Relaxed structures from a DFT study of Ag on Zr's site in ZrO2 (P42/nmc)

They can include metastable forms and reference structures, such as a clean host or a free molecule. Learned potentials proposed many of the starting structures, and made any amorphous part.

A periodic cell (AgO40Zr19, charge -1, net moment 2 μB), relaxed in DD-RSH-CAM:
60
Lattice="3.6008 7.2017 -5.2272 3.6008 7.2017 5.2272 7.2017 -3.6008 -5.2272" pbc="T T T"
O 9.927 2.724 -8.126
O 8.115 4.502 -7.529
Zr 9.981 4.506 -6.564
Zr 6.343 4.503 -6.475
O 6.296 2.677 -5.53
O 9.879 2.727 -5.53
O 6.316 6.338 -5.525
O 9.895 6.281 -5.532
O 13.505 9.867 -5.515
O 8.121 0.897 -4.908
O 4.582 4.521 -4.926
O 8.05 4.497 -4.914
O 8.113 8.101 -4.922
O 11.569 8.135 -4.882
Zr 8.152 -0.904 -3.902
Zr 4.482 2.746 -3.909
Zr 8.113 2.697 -3.908
Zr 4.536 6.312 -3.905
Zr 8.074 6.298 -3.91
Zr 11.698 6.337 -3.91
Zr 8.089 9.893 -3.912
Zr 11.715 9.904 -3.883
O 6.304 6.04 -2.974
O 6.317 10.162 -2.97
O 6.335 -0.946 -2.909
O 2.682 2.652 -2.889
O 6.297 2.732 -2.925
O 9.925 2.676 -2.921
O 9.881 6.348 -2.908
O 9.892 9.874 -2.899
O 4.531 0.907 -2.311
O 8.07 0.962 -2.279
O 4.444 4.43 -2.304
O 8.153 4.443 -2.295
O 4.593 8.097 -2.338
O 8.027 8.107 -2.337
O 11.706 8.097 -2.292
O 8.18 11.776 -2.309
Zr 6.303 4.487 -1.379
Zr 6.339 11.716 -1.38
Zr 2.717 0.901 -1.346
Zr 6.303 0.918 -1.258
Zr 9.919 4.48 -1.261
Zr 9.847 8.097 -1.331
Zr 2.684 4.497 -1.245
Ag 6.307 8.105 -0.997
O 2.665 2.662 -0.294
O 6.248 2.736 -0.294
O 9.871 6.314 -0.303
O 6.296 6.141 -0.211
O 6.277 10.078 -0.201
O 0.859 0.897 0.309
O 4.389 4.49 0.311
O 8.171 4.469 0.323
O 4.478 8.104 0.322
O 8.101 8.105 0.322
Zr 4.54 6.263 1.316
Zr 8.128 6.267 1.311
O 6.337 6.355 2.332
O 4.489 8.1 2.921

A periodic cell (AgO40Zr19, charge +1), relaxed in HSE06:
60
Lattice="3.6008 7.2017 -5.2272 3.6008 7.2017 5.2272 7.2017 -3.6008 -5.2272" pbc="T T T"
O 9.93 2.822 -8.099
O 8.072 4.508 -7.562
Zr 9.933 4.483 -6.554
Zr 6.301 4.505 -6.487
O 6.194 2.685 -5.483
O 10.01 2.717 -5.482
O 6.313 6.331 -5.546
O 13.464 9.939 -5.496
O 9.987 6.23 -5.424
O 8.096 0.938 -4.981
O 8.108 4.464 -4.981
O 4.476 4.561 -4.99
O 8.142 8.068 -4.87
O 11.733 8.099 -4.932
Zr 8.157 -0.841 -3.909
Zr 8.104 2.701 -3.883
Zr 4.483 2.81 -3.93
Zr 8.049 6.243 -3.909
Zr 4.52 6.32 -3.912
Zr 8.084 9.884 -3.912
Zr 11.704 9.903 -3.929
Zr 11.646 6.369 -3.838
O 6.29 5.954 -3.019
O 6.315 10.251 -3.018
O 2.69 2.616 -2.935
O 9.924 2.618 -2.909
O 6.283 2.785 -2.91
O 9.876 9.78 -2.872
O 6.373 -1.056 -2.827
O 9.832 6.458 -2.827
O 4.413 4.43 -2.371
O 8.194 11.774 -2.372
O 4.582 0.841 -2.302
O 8.024 0.961 -2.337
O 8.184 4.443 -2.339
O 11.736 8.095 -2.334
O 4.739 8.1 -2.194
O 7.866 8.106 -2.192
Zr 2.703 0.901 -1.394
Zr 6.295 4.43 -1.414
Zr 6.312 11.774 -1.414
Zr 2.704 4.498 -1.26
Zr 9.875 8.122 -1.328
Zr 6.316 0.855 -1.206
Zr 9.891 4.547 -1.207
Ag 6.302 8.102 -0.891
O 6.232 6.204 -0.374
O 6.37 10 -0.372
O 2.691 2.671 -0.318
O 6.342 2.665 -0.269
O 9.819 6.373 -0.195
O 4.526 4.442 0.238
O 8.071 4.505 0.295
O 0.86 0.934 0.358
O 4.719 8.115 0.352
O 7.882 8.089 0.354
Zr 4.522 6.193 1.297
Zr 8.161 6.235 1.389
O 6.314 6.388 2.292
O 4.424 8.163 2.927

A periodic cell (AgO40Zr19, net moment 1 μB), relaxed in HSE06:
60
Lattice="3.6008 7.2017 -5.2272 3.6008 7.2017 5.2272 7.2017 -3.6008 -5.2272" pbc="T T T"
O 9.952 2.813 -8.082
O 8.106 4.538 -7.552
Zr 6.349 4.479 -6.493
Zr 10.007 4.495 -6.49
O 6.313 6.316 -5.559
O 6.211 2.671 -5.497
O 9.858 2.665 -5.485
O 9.852 6.31 -5.472
O 13.457 9.906 -5.473
O 4.478 4.524 -4.975
O 8.08 4.461 -4.952
O 8.045 0.891 -4.937
O 8.089 8.107 -4.924
O 11.636 8.121 -4.895
Zr 8.194 -0.884 -3.86
Zr 8.145 2.687 -3.885
Zr 4.505 2.757 -3.919
Zr 4.538 6.292 -3.897
Zr 8.09 6.269 -3.941
Zr 11.669 6.329 -3.877
Zr 8.133 9.908 -3.925
Zr 11.746 9.92 -3.901
O 6.32 5.999 -3.016
O 6.365 10.204 -2.98
O 2.699 2.598 -2.93
O 9.933 2.628 -2.876
O 6.307 2.772 -2.915
O 9.925 9.847 -2.872
O 6.387 -1.016 -2.833
O 9.873 6.419 -2.845
O 4.437 4.424 -2.364
O 8.058 8.111 -2.351
O 4.597 0.881 -2.348
O 8.073 0.95 -2.308
O 8.191 4.453 -2.324
O 11.759 8.099 -2.313
O 8.214 11.783 -2.345
O 4.72 8.125 -2.163
Zr 2.755 0.893 -1.374
Zr 6.325 4.469 -1.405
Zr 6.365 11.745 -1.387
Zr 9.96 8.09 -1.304
Zr 6.334 0.905 -1.231
Zr 2.726 4.48 -1.246
Zr 9.913 4.511 -1.212
Ag 6.317 8.105 -0.907
O 6.113 6.217 -0.381
O 2.655 2.666 -0.302
O 6.277 2.711 -0.273
O 6.235 9.999 -0.307
O 9.82 6.335 -0.219
O 4.449 4.477 0.264
O 8.065 4.512 0.296
O 7.93 8.079 0.289
O 0.839 0.907 0.415
O 4.27 8.108 0.437
Zr 4.522 6.253 1.31
Zr 8.2 6.249 1.391
O 6.337 6.423 2.26
O 4.473 8.133 3.011

A periodic cell (AgO40Zr19, charge +1), relaxed in DD-RSH-CAM:
60
Lattice="3.6008 7.2017 -5.2272 3.6008 7.2017 5.2272 7.2017 -3.6008 -5.2272" pbc="T T T"
O 9.935 2.821 -8.115
O 8.069 4.497 -7.555
Zr 9.923 4.483 -6.564
Zr 6.297 4.508 -6.49
O 6.3 6.33 -5.551
O 6.201 2.684 -5.5
O 10.004 2.718 -5.499
O 13.478 9.934 -5.515
O 10.002 6.229 -5.45
O 8.095 0.933 -4.973
O 4.476 4.548 -4.976
O 8.11 4.469 -4.974
O 8.139 8.062 -4.855
O 11.725 8.109 -4.922
Zr 8.156 -0.837 -3.901
Zr 8.104 2.701 -3.892
Zr 4.485 2.808 -3.917
Zr 8.049 6.238 -3.9
Zr 4.524 6.317 -3.924
Zr 11.657 6.372 -3.855
Zr 8.08 9.888 -3.925
Zr 11.703 9.902 -3.919
O 6.287 5.954 -3.025
O 6.317 10.25 -3.025
O 2.686 2.628 -2.936
O 9.916 2.611 -2.923
O 6.29 2.793 -2.925
O 9.87 9.78 -2.889
O 6.364 -1.059 -2.849
O 9.841 6.46 -2.85
O 4.419 4.423 -2.355
O 8.187 11.781 -2.356
O 4.577 0.853 -2.289
O 8.021 0.951 -2.331
O 8.186 4.452 -2.333
O 11.738 8.105 -2.327
O 4.74 8.098 -2.171
O 7.864 8.107 -2.171
Zr 2.703 0.901 -1.389
Zr 6.299 4.434 -1.417
Zr 6.307 11.771 -1.416
Zr 2.707 4.496 -1.263
Zr 9.883 8.121 -1.338
Zr 6.313 0.859 -1.209
Zr 9.894 4.542 -1.21
Ag 6.302 8.102 -0.865
O 6.275 6.203 -0.366
O 6.33 10.001 -0.365
O 2.704 2.673 -0.324
O 6.329 2.669 -0.288
O 9.805 6.374 -0.222
O 4.527 4.455 0.252
O 8.08 4.495 0.304
O 0.862 0.94 0.374
O 4.727 8.104 0.373
O 7.876 8.1 0.373
Zr 4.519 6.194 1.311
Zr 8.15 6.232 1.371
O 6.318 6.376 2.291
O 4.43 8.152 2.941

A periodic cell (AgO40Zr19, net moment 1 μB), relaxed in DD-RSH-CAM:
60
Lattice="3.6008 7.2017 -5.2272 3.6008 7.2017 5.2272 7.2017 -3.6008 -5.2272" pbc="T T T"
O 9.95 2.801 -8.094
O 8.107 4.54 -7.542
Zr 6.351 4.486 -6.498
Zr 10.005 4.491 -6.488
O 6.313 6.319 -5.566
O 6.213 2.672 -5.514
O 9.86 2.66 -5.5
O 9.851 6.315 -5.485
O 13.456 9.904 -5.488
O 4.478 4.525 -4.966
O 8.052 0.885 -4.929
O 8.072 4.459 -4.943
O 8.098 8.105 -4.904
O 11.627 8.124 -4.886
Zr 8.096 6.249 -3.956
Zr 8.192 -0.889 -3.851
Zr 8.144 2.684 -3.887
Zr 4.497 2.762 -3.924
Zr 4.536 6.295 -3.891
Zr 11.659 6.326 -3.879
Zr 8.137 9.923 -3.944
Zr 11.749 9.923 -3.907
O 6.323 6 -3.025
O 6.368 10.198 -2.987
O 2.695 2.594 -2.943
O 9.927 2.617 -2.884
O 6.308 2.774 -2.934
O 9.875 6.426 -2.854
O 9.933 9.85 -2.895
O 6.381 -1.01 -2.844
O 4.44 4.417 -2.357
O 8.131 8.113 -2.379
O 4.592 0.881 -2.331
O 8.072 0.948 -2.301
O 8.193 4.452 -2.322
O 11.767 8.099 -2.303
O 8.215 11.784 -2.34
O 4.697 8.118 -2.137
Zr 2.752 0.895 -1.377
Zr 6.319 4.481 -1.416
Zr 6.361 11.736 -1.388
Zr 9.999 8.095 -1.284
Zr 6.334 0.906 -1.232
Zr 2.731 4.481 -1.243
Zr 9.913 4.512 -1.205
Ag 6.289 8.104 -0.854
O 6.114 6.222 -0.38
O 2.664 2.662 -0.309
O 6.277 2.72 -0.295
O 6.236 9.996 -0.315
O 9.826 6.336 -0.226
O 4.447 4.481 0.267
O 8.079 4.517 0.306
O 7.93 8.081 0.29
O 0.839 0.905 0.428
O 4.212 8.108 0.481
Zr 4.511 6.258 1.31
Zr 8.195 6.254 1.388
O 6.333 6.423 2.253
O 4.469 8.128 3.028

A periodic cell (AgO40Zr19, atomic moments summing to 0.9 μB), relaxed in r2SCAN:
60
Lattice="3.6008 7.2017 -5.2272 3.6008 7.2017 5.2272 7.2017 -3.6008 -5.2272" pbc="T T T"
O 9.886 2.738 -8.084
O 8.076 4.502 -7.555
Zr 9.927 4.498 -6.565
Zr 6.299 4.517 -6.473
O 6.303 2.711 -5.469
O 9.992 2.727 -5.48
O 6.353 6.343 -5.513
O 13.52 9.914 -5.48
O 9.984 6.249 -5.444
O 8.124 0.921 -4.958
O 4.552 4.548 -4.95
O 8.111 4.492 -4.951
O 11.748 8.088 -4.94
O 8.181 8.082 -4.846
Zr 8.116 -0.886 -3.904
Zr 8.063 2.703 -3.89
Zr 4.471 2.77 -3.908
Zr 4.48 6.339 -3.91
Zr 8.011 6.265 -3.879
Zr 11.608 6.349 -3.851
Zr 8.067 9.895 -3.896
Zr 11.665 9.882 -3.905
O 6.244 6.007 -2.958
O 6.289 10.203 -2.99
O 2.652 2.607 -2.939
O 9.896 2.643 -2.896
O 6.275 2.749 -2.87
O 6.318 -0.964 -2.835
O 9.822 6.402 -2.825
O 9.862 9.812 -2.842
O 4.564 8.103 -2.368
O 8.167 11.783 -2.351
O 4.521 0.892 -2.265
O 8.025 0.952 -2.325
O 4.402 4.406 -2.334
O 8.131 4.451 -2.325
O 11.689 8.077 -2.328
O 7.904 8.099 -2.223
Zr 2.649 0.912 -1.372
Zr 6.248 4.446 -1.371
Zr 6.285 11.752 -1.389
Zr 2.657 4.511 -1.262
Zr 9.81 8.107 -1.279
Zr 6.278 0.875 -1.23
Zr 9.867 4.507 -1.246
Ag 6.304 8.104 -0.928
O 2.725 2.68 -0.307
O 6.362 6.195 -0.281
O 6.481 10.006 -0.342
O 6.348 2.681 -0.238
O 9.908 6.307 -0.224
O 0.916 0.916 0.264
O 4.532 4.475 0.259
O 8.139 4.479 0.308
O 4.666 8.117 0.286
O 8.197 8.096 0.376
Zr 4.5 6.239 1.318
Zr 8.12 6.26 1.348
O 6.306 6.383 2.324
O 4.414 8.116 2.867

A periodic cell (AgO40Zr19, charge -2, atomic moments summing to 0.9 μB), relaxed in r2SCAN:
60
Lattice="3.6008 7.2017 -5.2272 3.6008 7.2017 5.2272 7.2017 -3.6008 -5.2272" pbc="T T T"
O 9.929 2.709 -8.104
O 8.163 4.555 -7.545
Zr 6.365 4.503 -6.508
Zr 9.997 4.507 -6.523
O 6.331 2.667 -5.548
O 9.798 2.699 -5.533
O 6.307 6.337 -5.492
O 9.845 6.331 -5.53
O 13.515 9.844 -5.483
O 8.081 8.125 -5.057
O 8.115 0.873 -4.931
O 4.6 4.497 -4.94
O 8.053 4.512 -4.921
O 11.546 8.137 -4.923
Zr 8.167 -0.916 -3.895
Zr 4.447 2.709 -3.935
Zr 8.109 2.705 -3.92
Zr 4.552 6.299 -3.9
Zr 11.695 6.311 -3.936
Zr 8.115 6.361 -3.948
Zr 8.135 9.88 -3.931
Zr 11.744 9.906 -3.906
O 6.342 -0.892 -2.906
O 2.669 2.66 -2.851
O 6.269 2.668 -2.936
O 9.911 2.674 -2.902
O 6.341 6.091 -2.941
O 9.899 6.191 -2.887
O 9.942 10.044 -2.915
O 6.349 10.105 -2.942
O 8.25 8.122 -2.558
O 4.506 0.893 -2.407
O 8.096 0.938 -2.309
O 8.108 4.367 -2.285
O 4.453 4.452 -2.329
O 4.574 8.096 -2.344
O 11.68 8.097 -2.346
O 8.159 11.785 -2.305
Zr 6.338 11.686 -1.35
Zr 2.727 0.889 -1.34
Zr 6.296 0.939 -1.33
Zr 2.67 4.482 -1.252
Zr 6.282 4.529 -1.341
Zr 9.906 4.461 -1.296
Zr 9.86 8.073 -1.339
Ag 6.361 8.098 -1.158
O 2.645 2.657 -0.276
O 6.231 2.744 -0.297
O 9.877 6.299 -0.301
O 6.268 6.146 -0.136
O 6.239 10.06 -0.142
O 8.11 8.102 0.225
O 0.849 0.886 0.304
O 4.356 4.499 0.289
O 8.193 4.473 0.297
O 4.272 8.093 0.38
Zr 4.544 6.281 1.337
Zr 8.12 6.279 1.301
O 6.346 6.317 2.378
O 4.516 8.034 2.933

A periodic cell (AgO40Zr19, charge -2, atomic moments summing to 0.9 μB), relaxed in r2SCAN:
60
Lattice="3.6008 7.2017 -5.2272 3.6008 7.2017 5.2272 7.2017 -3.6008 -5.2272" pbc="T T T"
O 9.874 2.61 -8.137
O 8.146 4.572 -7.544
Zr 6.341 4.507 -6.511
Zr 9.93 4.521 -6.5
O 9.768 2.695 -5.556
O 6.338 2.707 -5.531
O 9.854 6.35 -5.512
O 13.557 9.842 -5.523
O 6.295 6.297 -5.434
O 8.062 8.133 -4.99
O 11.711 8.074 -4.964
O 8.075 0.891 -4.939
O 4.509 4.461 -4.935
O 8.069 4.533 -4.904
Zr 8.082 -0.943 -3.951
Zr 4.485 2.635 -3.947
Zr 8.106 2.693 -3.921
Zr 11.7 6.25 -3.94
Zr 4.479 6.284 -3.915
Zr 8.11 6.355 -3.906
Zr 8.112 9.91 -3.905
Zr 11.706 9.86 -3.935
O 6.293 10.131 -2.994
O 6.3 -0.755 -2.903
O 6.274 2.687 -2.91
O 9.913 2.75 -2.92
O 2.686 2.751 -2.918
O 9.898 6.201 -2.901
O 9.938 10.059 -2.918
O 6.301 6.292 -2.839
O 4.346 8.136 -2.478
O 8.26 8.165 -2.472
O 11.644 8.091 -2.358
O 4.457 0.957 -2.338
O 8.101 1.006 -2.308
O 4.499 4.526 -2.313
O 8.068 4.472 -2.293
O 8.131 11.76 -2.31
Ag 6.298 8.043 -1.456
Zr 6.282 0.931 -1.362
Zr 2.689 0.874 -1.273
Zr 9.904 4.437 -1.332
Zr 2.66 4.498 -1.317
Zr 6.272 4.544 -1.274
Zr 9.885 8.066 -1.263
Zr 6.308 11.609 -1.318
O 2.632 2.687 -0.32
O 6.298 2.724 -0.267
O 9.985 6.245 -0.309
O 6.296 9.83 -0.27
O 6.321 6.154 -0.057
O 0.916 0.855 0.236
O 4.391 4.504 0.274
O 8.243 4.46 0.302
O 4.291 8.062 0.328
O 8.305 8.053 0.328
Zr 4.561 6.288 1.335
Zr 8.079 6.268 1.317
O 6.324 6.322 2.443
O 4.537 8.097 2.878
